Relaxed structures from a DFT study of interstitial Ta in InAs (F-43m)

They can include metastable forms and reference structures, such as a clean host or a free molecule. Learned potentials proposed many of the starting structures, and made any amorphous part.

A periodic cell (As27In27Ta, charge +3), relaxed in r2SCAN+rVV10:
55
Lattice="9.1235 0 -9.1235 0 9.1235 -9.1235 9.1235 9.1235 0" pbc="T T T"
As 13.73 13.637 -16.784
As 10.691 10.652 -16.731
As 16.746 16.704 -16.741
As 10.662 7.574 -13.691
As 13.738 10.562 -13.744
As 7.633 10.652 -13.67
As 16.779 13.64 -13.724
As 13.665 16.606 -13.683
As 10.775 13.691 -13.589
In 6.285 6.078 -12.177
In 9.133 9.084 -12.204
In 12.179 11.876 -12.172
Ta 12.181 15.17 -12.186
As 13.594 13.676 -10.78
As 10.671 4.557 -10.669
As 13.697 7.577 -10.661
As 16.732 10.65 -10.684
As 10.675 16.607 -10.703
As 7.637 7.62 -10.61
As 4.6 10.64 -10.636
As 10.613 10.56 -10.61
As 7.583 13.632 -10.637
In 9.152 6.043 -9.152
In 9.092 0.091 -9.077
In 6.144 3.025 -9.083
In 6.112 9.143 -9.114
In 12.214 9.085 -9.128
In 9.145 12.163 -9.136
In 3.061 6.082 -8.962
As 7.621 4.58 -7.612
As 4.617 7.619 -7.592
As 10.611 7.618 -7.643
As 13.674 10.646 -7.622
As 7.619 10.664 -7.609
As 10.642 13.642 -7.587
In 12.183 6.074 -6.297
In 6.165 0.092 -6.15
In 3.075 3.037 -6.071
In 9.107 3.025 -6.136
In 6.079 6.041 -6.084
In 0.028 6.092 -6.09
In 3.022 9.083 -6.099
In 9.124 9.132 -6.101
In 6.09 12.164 -6.086
As 4.565 4.553 -4.566
As 7.585 7.615 -4.618
As 10.634 10.644 -4.599
In 3.056 0.125 -3.055
In 6.072 3.034 -3.076
In 3.062 6.074 -3.054
In 8.947 6.073 -3.058
In 0.041 3.04 -3.033
In 6.101 9.09 -3.022
In 3.041 3.036 -0.04
In 6.101 6.096 -0.024

A periodic cell (As27In27Ta, charge +1), relaxed in r2SCAN+rVV10:
55
Lattice="9.1235 0 -9.1235 0 9.1235 -9.1235 9.1235 9.1235 0" pbc="T T T"
In 9.171 9.16 -18.178
As 10.664 10.696 -16.68
As 13.696 13.741 -16.673
As 16.712 16.757 -16.703
In 9.112 6.112 -15.198
In 9.115 12.187 -15.159
In 12.212 15.252 -15.174
In 6.096 9.166 -15.149
As 13.758 10.465 -13.789
As 10.62 7.612 -13.675
As 16.708 13.703 -13.738
As 7.597 10.67 -13.623
As 10.787 13.597 -13.471
As 13.497 16.863 -13.505
In 15.227 15.213 -12.27
In 12.15 6.111 -12.155
In 12.219 11.714 -12.161
In 9.065 3.127 -12.135
In 9.062 9.071 -12.146
Ta 12.225 14.935 -11.997
As 10.661 16.957 -10.872
As 13.704 13.402 -10.794
As 10.628 4.601 -10.629
As 7.527 7.561 -10.637
As 13.688 7.609 -10.636
As 10.583 10.514 -10.566
As 16.755 10.621 -10.626
As 4.596 10.8 -10.571
As 7.595 13.732 -10.617
In 11.999 15.226 -9.201
In 12.147 3.135 -9.065
In 9.101 6.099 -9.108
In 15.199 6.117 -9.099
In 6.021 9.116 -9.143
In 12.182 9.066 -9.055
In 9.103 12.173 -9.136
In 6.16 2.985 -9.02
As 4.485 7.544 -7.704
As 7.613 4.582 -7.559
As 7.567 10.635 -7.643
As 13.658 10.637 -7.559
As 10.57 13.748 -7.64
As 10.623 7.578 -7.539
In 3.026 3.166 -6.154
In 6.027 6.111 -6.126
In 3.008 9.044 -6.147
In 9.106 9.162 -6.088
In 6.072 12.154 -6.094
As 10.523 10.868 -4.691
As 4.54 4.61 -4.571
As 7.61 7.581 -4.614
In 2.967 0.479 -3.079
In 6.079 3.13 -3.044
In 9.052 6.161 -2.975
In 6.143 9.075 -3.018

A periodic cell (As27In27Ta, charge +1, atomic moments summing to 1.3 μB), relaxed in r2SCAN+rVV10:
55
Lattice="9.1235 0 -9.1235 0 9.1235 -9.1235 9.1235 9.1235 0" pbc="T T T"
In 15.217 15.237 -18.217
As 10.701 10.686 -16.674
As 13.667 13.749 -16.693
As 16.742 16.741 -16.691
In 9.125 6.091 -15.182
In 15.167 12.16 -15.233
In 6.139 9.123 -15.095
In 9.179 12.195 -15.138
As 10.632 7.601 -13.671
As 13.752 10.507 -13.747
As 16.662 13.726 -13.749
As 7.637 10.689 -13.612
As 13.43 16.93 -13.598
As 10.828 13.676 -13.484
In 15.19 15.194 -12.231
In 9.007 3.151 -12.139
In 12.158 6.107 -12.149
In 9.083 9.066 -12.144
In 12.218 11.771 -12.108
Ta 12.394 15.017 -11.895
As 10.704 16.935 -10.879
As 7.523 7.572 -10.665
As 4.536 10.778 -10.65
As 10.607 4.601 -10.647
As 13.688 7.602 -10.618
As 10.572 10.521 -10.563
As 16.799 10.582 -10.612
As 13.732 13.297 -10.643
As 7.622 13.75 -10.639
In 5.964 9.104 -9.209
In 12.142 3.133 -9.101
In 9.064 6.085 -9.138
In 12.176 9.081 -9.055
In 9.082 12.161 -9.136
In 12.082 15.173 -9.123
In 6.193 2.885 -8.973
In 0.1 9.116 -9.047
As 4.513 7.561 -7.659
As 7.491 10.64 -7.695
As 10.555 7.605 -7.598
As 10.564 13.722 -7.635
As 7.63 4.551 -7.55
As 13.676 10.581 -7.502
In 3.039 3.149 -6.154
In 6.047 6.088 -6.114
In 12.16 6.186 -6.113
In 3.037 9.057 -6.102
In 9.044 9.183 -6.141
As 10.432 10.915 -4.741
As 4.542 4.6 -4.569
As 7.588 7.607 -4.626
In 2.873 0.489 -3.181
In 6.092 3.133 -3.039
In 9.075 6.184 -3.029
In 6.134 9.082 -3.001

A periodic cell (As27In27Ta, charge -1), relaxed in r2SCAN+rVV10:
55
Lattice="9.1235 0 -9.1235 0 9.1235 -9.1235 9.1235 9.1235 0" pbc="T T T"
As 13.813 13.63 -16.816
As 10.551 10.73 -16.71
As 16.755 16.836 -16.695
In 9.108 6.12 -15.198
In 12.137 9.239 -15.235
As 10.959 13.683 -13.792
As 10.633 7.676 -13.693
As 13.801 10.526 -13.662
As 7.594 10.748 -13.659
As 16.844 13.591 -13.713
As 13.718 16.611 -13.729
In 6.266 5.987 -12.198
In 12.139 6.131 -12.17
In 3.157 9.216 -12.171
In 9.136 9.204 -12.161
In 12.365 12.073 -12.167
Ta 11.971 15.32 -12.077
In 9.744 14.154 -11.056
As 10.63 4.583 -10.658
As 7.596 7.666 -10.666
As 13.659 7.656 -10.651
As 13.7 13.815 -10.665
As 16.849 10.534 -10.553
As 4.576 10.697 -10.597
As 10.592 10.787 -10.627
As 7.396 13.493 -10.347
In 11.666 15.858 -9.289
In 12.119 9.197 -9.169
In 15.251 12.144 -9.18
In 9.474 17.969 -9.242
In 12.115 3.071 -9.093
In 9.095 6.108 -9.147
In 15.207 6.243 -9.065
In 6.05 9.123 -9.084
In 9.013 12.003 -8.797
As 10.581 13.831 -7.711
As 7.517 4.652 -7.625
As 4.438 7.644 -7.644
As 10.61 7.651 -7.64
As 13.63 10.716 -7.634
As 7.595 10.396 -7.374
In 12.235 6.068 -6.366
In 12.059 12.295 -6.183
In 6.101 0.131 -6.111
In 9.087 3.201 -6.079
In 5.989 6.186 -6.082
In 6.104 12.12 -6.054
In 9.128 8.869 -5.806
As 4.482 4.592 -4.594
As 10.71 10.658 -4.637
As 7.664 7.247 -4.343
In 6.01 3.115 -3.062
In 6.249 9.028 -3.031
In 9.182 12.057 -3.007
As 10.008 7.77 -2.915

A periodic cell (As27In27Ta, charge -1, atomic moments summing to 1.2 μB), relaxed in r2SCAN+rVV10:
55
Lattice="9.1235 0 -9.1235 0 9.1235 -9.1235 9.1235 9.1235 0" pbc="T T T"
As 13.81 13.593 -16.869
As 10.613 10.728 -16.674
As 16.736 16.776 -16.643
In 9.152 6.101 -15.169
In 12.15 9.16 -15.222
As 16.876 13.543 -13.766
As 10.872 13.844 -13.839
As 13.733 16.605 -13.781
As 10.65 7.65 -13.653
As 13.753 10.56 -13.683
As 7.632 10.732 -13.684
In 6.337 6.059 -12.346
In 12.235 12.133 -12.265
In 12.15 18.192 -12.198
In 12.179 6.104 -12.142
In 9.141 9.199 -12.143
Ta 11.922 15.289 -11.941
In 9.488 14.361 -11.282
As 13.806 13.781 -10.896
As 10.642 4.564 -10.659
As 7.61 7.641 -10.677
As 13.698 7.67 -10.659
As 4.51 10.577 -10.681
As 10.643 10.759 -10.65
As 16.714 10.682 -10.561
As 7.337 13.43 -10.373
In 6.062 3.176 -9.15
In 9.128 6.119 -9.153
In 12.17 9.216 -9.165
In 11.849 15.393 -9.213
In 15.216 6.215 -9.091
In 0.069 9.112 -9.081
In 5.994 9.059 -9.13
In 9.055 12.016 -8.903
As 10.648 7.677 -7.669
As 7.552 4.696 -7.601
As 4.431 7.564 -7.635
As 13.683 10.736 -7.625
As 10.601 13.722 -7.597
As 7.578 10.403 -7.493
In 12.287 6.073 -6.417
In 6.077 0.098 -6.066
In 3.029 3.121 -6.094
In 9.116 3.217 -6.081
In 6.107 12.099 -6.1
In 6.111 6.289 -6.003
In 9.122 8.952 -5.903
As 4.564 4.627 -4.584
As 10.712 10.627 -4.62
As 7.815 7.362 -4.279
In 5.978 3.012 -3.084
In 6.242 9.079 -3.052
In 9.188 12.05 -3.01
As 9.889 7.953 -2.214
In 3.023 3.011 -0.037

A periodic cell (As27In27Ta, charge -3), relaxed in r2SCAN+rVV10:
55
Lattice="9.1235 0 -9.1235 0 9.1235 -9.1235 9.1235 9.1235 0" pbc="T T T"
As 10.478 10.399 -16.906
As 13.698 13.536 -16.718
As 16.598 16.683 -16.703
In 12.494 15.274 -15.188
In 9.493 12.063 -14.985
As 13.413 10.668 -13.841
As 16.779 13.631 -13.791
As 10.649 7.619 -13.721
As 7.602 10.602 -13.697
As 13.865 16.809 -13.437
In 11.398 12.385 -12.871
In 12.153 6.09 -12.172
In 14.976 9.365 -12.196
In 6.226 12.214 -12.152
Ta 11.871 15.183 -12.196
In 6.284 5.961 -12.074
In 9.107 9.104 -12.111
In 18.198 12.153 -12.138
In 8.976 15.78 -11.435
As 13.715 13.29 -11.287
As 13.666 7.639 -10.657
As 10.634 10.744 -10.744
As 10.683 4.501 -10.633
As 16.56 10.779 -10.611
As 7.736 7.492 -10.527
As 4.809 10.708 -10.495
As 7.668 13.692 -10.508
As 11.249 16.999 -10.474
In 12.07 14.558 -9.447
In 12.158 9.255 -9.232
In 6.048 3.433 -9.093
In 15.106 6.016 -9.114
In 2.977 12.005 -9.084
In 6.104 8.91 -9.004
In 9.071 11.969 -9.034
In 9.265 5.995 -8.95
As 4.507 7.206 -7.756
As 13.716 10.738 -7.673
As 10.89 7.615 -7.628
As 10.576 13.583 -7.562
As 7.811 4.453 -7.371
As 7.691 10.371 -7.444
In 3.07 8.959 -6.346
In 3.069 3.039 -6.071
In 15.153 9.173 -6.109
In 6.104 11.983 -6.068
In 9.125 15.233 -6.116
In 6.2 6.087 -6.015
In 9.311 8.78 -5.86
As 10.121 5.996 -4.783
As 10.642 10.666 -4.571
As 4.601 4.547 -4.522
As 7.466 7.7 -4.316
In 3.239 0.35 -3.054
In 8.863 8.916 -0.261

A periodic cell (As27In27Ta, charge -3, atomic moments summing to 1.2 μB), relaxed in r2SCAN+rVV10:
55
Lattice="9.1235 0 -9.1235 0 9.1235 -9.1235 9.1235 9.1235 0" pbc="T T T"
As 10.427 10.354 -16.945
As 13.689 13.445 -16.768
As 16.519 16.643 -16.661
In 12.388 15.108 -15.243
In 9.438 12.003 -15.051
As 13.404 10.738 -13.799
As 16.787 13.549 -13.77
As 10.62 7.578 -13.717
As 7.572 10.584 -13.713
As 13.869 16.63 -13.576
In 11.301 12.446 -12.947
In 3.377 9.295 -12.234
In 14.952 9.396 -12.187
In 6.221 12.211 -12.155
Ta 11.765 15.23 -12.213
In 9.059 9.062 -12.133
In 15.337 14.971 -12.064
As 13.453 13.32 -11.153
As 10.6 10.738 -10.822
As 13.674 7.627 -10.673
As 10.685 4.485 -10.63
As 7.686 7.431 -10.555
As 4.806 10.669 -10.551
As 16.532 10.81 -10.582
As 7.663 13.693 -10.553
As 11.373 16.987 -10.374
In 12.162 9.28 -9.307
In 12.472 14.834 -9.169
In 15.089 5.972 -9.127
In 2.955 11.929 -9.131
In 9.101 12.015 -9.099
In 6.06 3.456 -9.041
In 9.292 6.028 -8.957
In 6.185 8.982 -9.028
As 10.942 7.638 -7.678
As 13.68 10.752 -7.686
As 10.631 13.66 -7.662
As 4.665 7.397 -7.561
As 7.788 10.409 -7.461
As 7.83 4.516 -7.346
In 3.01 9.042 -6.262
In 3.03 3.065 -6.09
In 15.107 9.19 -6.12
In 6.121 11.939 -6.094
In 9.095 15.202 -6.126
In 6.284 6.114 -5.887
In 9.379 8.792 -5.888
As 10.039 6.064 -4.817
As 4.602 4.542 -4.537
As 10.729 10.614 -4.512
As 7.509 7.821 -4.299
In 3.037 6.073 -3.048
In 9.109 12.089 -2.994
In 8.947 6.758 -2.242
In 8.763 8.847 -0.269

A periodic cell (As27In27Ta, charge +5), relaxed in r2SCAN+rVV10:
55
Lattice="9.1235 0 -9.1235 0 9.1235 -9.1235 9.1235 9.1235 0" pbc="T T T"
As 13.715 13.64 -16.772
As 10.728 10.608 -16.732
As 16.742 16.615 -16.749
As 10.672 7.56 -13.681
As 13.738 10.594 -13.746
As 16.761 13.647 -13.721
As 7.627 10.61 -13.627
As 10.728 13.735 -13.639
As 13.636 16.646 -13.632
In 6.353 6.121 -12.163
In 9.189 9.075 -12.182
In 12.192 11.917 -12.182
Ta 12.182 15.174 -12.181
As 10.66 4.534 -10.67
As 13.678 7.554 -10.682
As 16.727 10.605 -10.74
As 13.643 13.738 -10.725
As 10.725 16.638 -10.721
As 7.67 7.653 -10.581
As 10.631 10.604 -10.622
As 4.624 10.654 -10.602
As 7.591 13.63 -10.634
In 9.172 6.035 -9.167
In 12.189 9.064 -9.186
In 6.134 9.155 -9.093
In 9.15 12.166 -9.136
In 9.007 0.106 -9.012
In 6.213 2.898 -9.027
In 3.071 6.097 -8.888
As 10.591 7.644 -7.663
As 7.617 4.595 -7.617
As 4.647 7.637 -7.57
As 13.632 10.605 -7.631
As 7.624 10.694 -7.607
As 10.643 13.635 -7.584
In 12.177 6.114 -6.346
In 6.241 0.108 -6.236
In 9.03 2.902 -6.205
In 3.071 3.039 -6.068
In 6.064 6.029 -6.059
In 0.053 6.065 -6.059
In 3.047 9.06 -6.055
In 9.105 9.145 -6.121
In 6.091 12.175 -6.094
As 4.564 4.532 -4.563
As 7.576 7.629 -4.639
As 10.61 10.654 -4.62
In 3.059 0.231 -3.051
In 6.069 3.044 -3.062
In 0.033 3.05 -3.051
In 3.048 6.038 -3.056
In 8.897 6.095 -3.057
In 6.05 9.059 -3.054
In 6.057 6.064 -0.058
In 3.04 3.048 -0.041

A periodic cell (As27In27Ta, charge -2, atomic moments summing to 0.6 μB), relaxed in r2SCAN+rVV10:
55
Lattice="9.1235 0 -9.1235 0 9.1235 -9.1235 9.1235 9.1235 0" pbc="T T T"
As 10.475 10.332 -16.987
As 13.766 13.476 -16.796
As 16.555 16.656 -16.688
In 12.425 15.104 -15.29
In 18.201 15.218 -15.21
In 9.341 11.898 -15.119
As 13.441 10.727 -13.849
As 10.625 7.576 -13.705
As 7.515 10.516 -13.713
As 16.7 13.608 -13.732
As 13.735 16.741 -13.528
In 11.272 12.362 -13.119
Ta 11.944 15.179 -12.297
In 14.952 9.395 -12.186
In 6.273 12.252 -12.17
In 9.033 9.027 -12.13
In 3.391 9.491 -12.123
In 18.167 12.146 -12.092
In 15.169 14.995 -12.081
As 13.224 13.208 -11.191
As 10.586 10.743 -10.857
As 13.673 7.625 -10.679
As 10.67 4.499 -10.625
As 7.631 7.381 -10.573
As 16.484 10.838 -10.565
As 7.759 13.724 -10.569
As 4.896 10.778 -10.453
As 11.478 16.852 -10.423
In 12.123 9.252 -9.32
In 3.465 5.66 -9.057
In 2.968 11.999 -9.105
In 9.15 12.023 -9.078
In 5.99 3.48 -9.03
In 9.248 6.005 -8.957
In 6.237 8.991 -9.012
As 10.905 7.606 -7.666
As 13.607 10.753 -7.702
As 10.638 13.68 -7.615
As 4.728 7.423 -7.52
As 7.853 10.399 -7.445
As 7.798 4.49 -7.343
In 3.016 9.016 -6.264
In 15.074 9.187 -6.212
In 6.165 11.938 -6.121
In 3.012 3.054 -6.05
In 9.408 8.784 -5.851
In 6.303 6.086 -5.846
As 10.079 5.975 -4.781
As 4.597 4.536 -4.518
As 10.678 10.648 -4.456
As 7.537 7.805 -4.279
In 3.035 6.07 -3.038
In 9.016 6.799 -2.262
In 8.779 8.896 -0.294
In 6.02 5.996 -0.055

A periodic cell (As27In27Ta, charge -2, atomic moments summing to 1.7 μB), relaxed in r2SCAN+rVV10:
55
Lattice="9.1235 0 -9.1235 0 9.1235 -9.1235 9.1235 9.1235 0" pbc="T T T"
As 10.481 10.385 -16.944
As 13.581 13.573 -16.711
As 16.618 16.65 -16.705
In 9.49 11.99 -15.012
As 13.473 10.692 -13.837
As 16.829 13.594 -13.803
As 10.647 7.596 -13.724
As 7.594 10.602 -13.682
As 13.808 16.638 -13.573
In 11.413 12.255 -12.916
In 12.181 6.107 -12.169
In 15.023 9.364 -12.199
In 15.325 14.984 -12.152
In 9.112 3.019 -12.103
In 9.047 9.031 -12.135
In 3.287 9.225 -12.133
In 6.209 12.222 -12.145
Ta 11.785 15.102 -12.088
As 13.526 13.24 -11.211
As 10.582 10.718 -10.822
As 13.683 7.656 -10.655
As 10.685 4.541 -10.63
As 7.634 7.421 -10.582
As 4.76 10.69 -10.558
As 16.537 10.822 -10.596
As 7.625 13.764 -10.56
As 11.312 16.86 -10.27
In 12.142 9.277 -9.265
In 9.14 12.136 -9.153
In 15.069 6.016 -9.084
In 6.159 9.004 -9.066
In 2.963 12.002 -9.124
In 12.626 14.732 -9.147
In 6.006 3.367 -8.994
In 9.193 5.987 -8.975
As 10.722 7.711 -7.673
As 4.711 7.387 -7.565
As 7.682 10.577 -7.578
As 13.678 10.682 -7.628
As 10.732 13.626 -7.649
As 7.814 4.416 -7.365
In 3.029 9.017 -6.294
In 9.189 15.198 -6.171
In 12.24 6.198 -6.146
In 15.188 9.149 -6.095
In 6.076 12.078 -6.112
In 3.057 3.019 -6.024
In 9.204 9.078 -6.004
In 6.32 6.048 -5.921
As 10.067 5.65 -4.699
As 4.61 4.559 -4.526
As 10.705 10.61 -4.462
As 7.572 7.801 -4.393
In 8.95 6.784 -2.326
In 8.839 8.926 -0.272

A periodic cell (As27In27Ta, atomic moments summing to 0.6 μB), relaxed in r2SCAN+rVV10:
55
Lattice="9.1235 0 -9.1235 0 9.1235 -9.1235 9.1235 9.1235 0" pbc="T T T"
As 13.78 13.649 -16.83
As 10.594 10.739 -16.66
As 16.72 16.806 -16.667
In 9.109 6.112 -15.194
In 12.152 9.197 -15.22
In 15.18 12.149 -15.179
As 10.989 13.641 -13.807
As 10.632 7.66 -13.687
As 13.842 10.479 -13.672
As 16.803 13.612 -13.718
As 13.652 16.647 -13.717
As 7.585 10.729 -13.648
In 6.238 6.017 -12.206
In 12.18 6.162 -12.171
In 9.125 9.181 -12.164
In 12.383 11.991 -12.195
Ta 12.032 15.219 -12.076
In 9.826 13.927 -11.061
As 10.662 4.616 -10.665
As 7.582 7.653 -10.665
As 13.711 7.677 -10.656
As 4.452 10.607 -10.653
As 13.69 13.769 -10.688
As 10.582 10.767 -10.632
As 16.902 10.584 -10.526
As 7.397 13.475 -10.411
In 2.539 6.777 -9.296
In 9.114 6.116 -9.158
In 12.148 9.201 -9.181
In 6.153 3.03 -9.139
In 12.111 3.06 -9.11
In 15.228 6.21 -9.094
In 0.289 8.905 -9.097
In 5.97 9.083 -9.14
In 8.962 11.99 -8.804
As 10.555 13.853 -7.771
As 10.606 7.686 -7.663
As 7.565 4.657 -7.615
As 4.456 7.587 -7.613
As 13.64 10.726 -7.633
As 7.478 10.418 -7.443
In 12.218 6.1 -6.375
In 3.012 3.27 -6.228
In 6.085 0.136 -6.094
In 9.08 3.181 -6.056
In 6.13 6.215 -6.029
In 9.109 9.024 -5.931
As 10.667 10.772 -4.72
As 4.553 4.639 -4.584
As 7.867 7.394 -4.302
In 12.07 9.212 -3.147
In 0.061 3.002 -3.009
In 5.957 3.038 -3.047
In 6.321 9.07 -2.987
As 9.938 7.615 -2.595

A periodic cell (As27In27Ta, charge +2, atomic moments summing to 0.6 μB), relaxed in r2SCAN+rVV10:
55
Lattice="9.1235 0 -9.1235 0 9.1235 -9.1235 9.1235 9.1235 0" pbc="T T T"
As 10.681 10.678 -16.698
As 13.713 13.664 -16.748
As 16.723 16.748 -16.726
In 9.121 6.103 -15.22
As 10.642 7.583 -13.689
As 13.728 10.558 -13.741
As 7.637 10.678 -13.656
As 16.757 13.654 -13.721
As 13.688 16.711 -13.685
As 10.753 13.68 -13.561
In 9.14 3.05 -12.153
In 6.229 6.1 -12.222
In 9.109 9.084 -12.187
In 12.174 11.869 -12.169
Ta 12.163 15.146 -12.161
As 13.594 13.654 -10.775
As 10.655 4.564 -10.652
As 16.693 10.687 -10.663
As 7.607 7.6 -10.621
As 13.684 7.597 -10.646
As 10.598 10.566 -10.607
As 4.587 10.651 -10.617
As 7.574 13.661 -10.614
As 10.615 16.721 -10.649
In 9.071 0.142 -9.058
In 6.104 3.079 -9.077
In 9.138 6.064 -9.134
In 15.206 6.112 -9.12
In 6.09 9.121 -9.11
In 12.183 9.094 -9.109
In 9.123 12.161 -9.125
In 2.976 6.112 -9.011
As 7.612 4.593 -7.593
As 4.58 7.592 -7.607
As 10.622 7.603 -7.608
As 7.607 10.64 -7.603
As 13.652 10.674 -7.624
As 10.622 13.659 -7.588
In 12.225 6.117 -6.217
In 6.137 0.135 -6.129
In 3.048 3.054 -6.063
In 9.114 3.071 -6.102
In 6.069 6.066 -6.072
In 3.019 9.078 -6.104
In 9.123 9.124 -6.084
In 6.084 12.159 -6.087
As 4.558 4.561 -4.551
As 7.593 7.607 -4.585
As 10.625 10.653 -4.579
In 3.039 0.12 -3.03
In 6.072 3.044 -3.046
In 3.046 6.086 -3.041
In 8.976 6.109 -2.989
In 6.099 9.1 -3.017
In 3.039 3.053 -0.013

A periodic cell (As27In27Ta, charge +2, atomic moments summing to 1.8 μB), relaxed in r2SCAN+rVV10:
55
Lattice="9.1235 0 -9.1235 0 9.1235 -9.1235 9.1235 9.1235 0" pbc="T T T"
As 13.736 13.657 -16.755
As 10.703 10.663 -16.704
As 16.744 16.695 -16.743
As 10.658 7.569 -13.695
As 7.628 10.629 -13.671
As 13.739 10.561 -13.738
As 16.756 13.638 -13.712
As 13.745 16.751 -13.695
As 10.739 13.65 -13.647
In 6.231 6.097 -12.214
In 9.131 9.069 -12.188
In 12.183 11.911 -12.174
Ta 12.18 15.2 -12.174
As 10.666 4.548 -10.66
As 13.701 7.571 -10.66
As 16.736 10.629 -10.691
As 13.633 13.639 -10.712
As 10.608 16.747 -10.667
As 7.632 7.589 -10.618
As 4.595 10.644 -10.625
As 10.617 10.56 -10.623
As 7.604 13.631 -10.649
In 6.106 15.195 -9.155
In 6.148 3.019 -9.114
In 9.166 6.059 -9.135
In 6.102 9.111 -9.124
In 12.191 9.074 -9.136
In 9.137 12.137 -9.132
In 9.092 0.1 -9.047
In 3.001 6.091 -9.042
As 13.661 10.663 -7.657
As 7.62 4.576 -7.614
As 4.581 7.59 -7.624
As 10.652 7.592 -7.609
As 7.619 10.624 -7.613
As 10.627 13.655 -7.606
In 6.151 0.098 -6.187
In 12.244 6.099 -6.198
In 3.057 3.049 -6.093
In 9.1 3.02 -6.116
In 0.014 6.072 -6.083
In 6.067 6.055 -6.097
In 3.044 9.071 -6.095
In 9.134 9.107 -6.099
In 6.101 12.14 -6.099
As 4.569 4.544 -4.571
As 7.598 7.585 -4.613
As 10.639 10.647 -4.608
In 3.054 0.128 -3.054
In 6.08 3.025 -3.066
In 3.059 6.064 -3.053
In 0.036 3.034 -3.045
In 9.004 6.089 -3.023
In 6.103 9.072 -3.044
In 3.059 3.052 -0.017

A periodic cell (As27In27Ta, charge +4, atomic moments summing to 0.6 μB), relaxed in r2SCAN+rVV10:
55
Lattice="9.1235 0 -9.1235 0 9.1235 -9.1235 9.1235 9.1235 0" pbc="T T T"
As 13.73 13.631 -16.778
As 10.709 10.637 -16.731
As 16.743 16.663 -16.744
As 10.666 7.568 -13.689
As 13.737 10.572 -13.74
As 16.773 13.636 -13.727
As 13.656 16.621 -13.665
As 7.629 10.637 -13.65
As 10.751 13.704 -13.617
In 6.31 6.087 -12.173
In 9.15 9.074 -12.2
In 12.18 11.897 -12.173
Ta 12.182 15.176 -12.183
As 13.617 13.694 -10.75
As 10.668 4.553 -10.67
As 13.69 7.569 -10.67
As 16.73 10.636 -10.708
As 10.695 16.622 -10.713
As 7.645 7.631 -10.601
As 4.612 10.647 -10.621
As 10.615 10.569 -10.617
As 7.587 13.63 -10.634
In 9.16 6.043 -9.161
In 12.205 9.075 -9.151
In 6.171 2.975 -9.056
In 6.121 9.146 -9.105
In 9.148 12.16 -9.139
In 9.053 0.1 -9.046
In 3.068 6.09 -8.934
As 10.603 7.629 -7.652
As 7.62 4.593 -7.613
As 4.63 7.629 -7.582
As 13.65 10.632 -7.624
As 7.623 10.672 -7.61
As 10.638 13.639 -7.591
In 12.183 6.087 -6.319
In 6.194 0.1 -6.184
In 9.077 2.98 -6.161
In 3.071 3.046 -6.067
In 6.071 6.04 -6.07
In 0.04 6.08 -6.076
In 3.031 9.075 -6.08
In 9.12 9.136 -6.108
In 6.093 12.158 -6.088
As 4.562 4.549 -4.562
As 7.583 7.623 -4.628
As 10.625 10.648 -4.609
In 3.062 0.167 -3.055
In 6.069 3.043 -3.069
In 3.056 6.066 -3.054
In 8.93 6.079 -3.061
In 0.043 3.047 -3.039
In 6.083 9.077 -3.032
In 3.041 3.046 -0.043
In 6.08 6.082 -0.04

A periodic cell (As27In27Ta, charge +2, atomic moments summing to 0.6 μB), relaxed in r2SCAN+rVV10:
55
Lattice="9.1235 0 -9.1235 0 9.1235 -9.1235 9.1235 9.1235 0" pbc="T T T"
As 13.709 13.656 -16.767
As 16.791 16.669 -16.781
As 10.642 10.655 -16.741
In 6.289 9.136 -15.287
In 12.17 9.157 -15.218
In 15.21 12.18 -15.185
In 12.167 15.032 -15.22
As 13.565 16.825 -13.821
As 10.657 7.629 -13.711
As 7.619 10.677 -13.689
As 13.695 10.653 -13.693
As 10.621 13.656 -13.676
As 16.696 13.757 -13.711
In 9.138 9.136 -12.199
In 15.224 9.172 -12.161
In 12.201 12.175 -12.176
In 9.12 15.197 -12.168
In 9.088 3.208 -12.125
In 6.099 6.17 -12.147
In 2.973 9.14 -11.968
As 13.73 7.547 -10.72
As 7.609 7.675 -10.652
As 10.63 10.678 -10.684
As 16.737 10.698 -10.656
As 7.606 13.664 -10.656
As 13.667 13.748 -10.68
As 10.67 4.638 -10.626
As 4.574 10.677 -10.636
As 10.607 16.667 -10.591
In 12.23 9.14 -9.355
In 6.142 3.201 -9.18
In 9.119 0.045 -9.143
In 12.134 3.051 -9.142
In 3.051 6.074 -9.082
In 9.117 6.169 -9.146
In 6.065 9.134 -9.119
In 9.138 12.175 -9.123
As 13.782 10.53 -7.723
As 7.637 4.634 -7.593
As 4.55 7.625 -7.605
As 7.578 10.679 -7.629
As 10.659 13.654 -7.592
As 10.765 7.721 -7.493
In 9.119 3.05 -6.124
In 0.047 6.081 -6.08
In 6.036 6.08 -6.105
Ta 12.162 9.264 -6.099
In 12.171 12.166 -6.094
In 8.905 9.139 -6.029
As 4.548 4.536 -4.59
As 7.54 7.544 -4.531
As 10.535 10.527 -4.481
In 6.073 3.055 -3.062
In 3.034 6.085 -3.103
In 6.094 6.073 -0.02
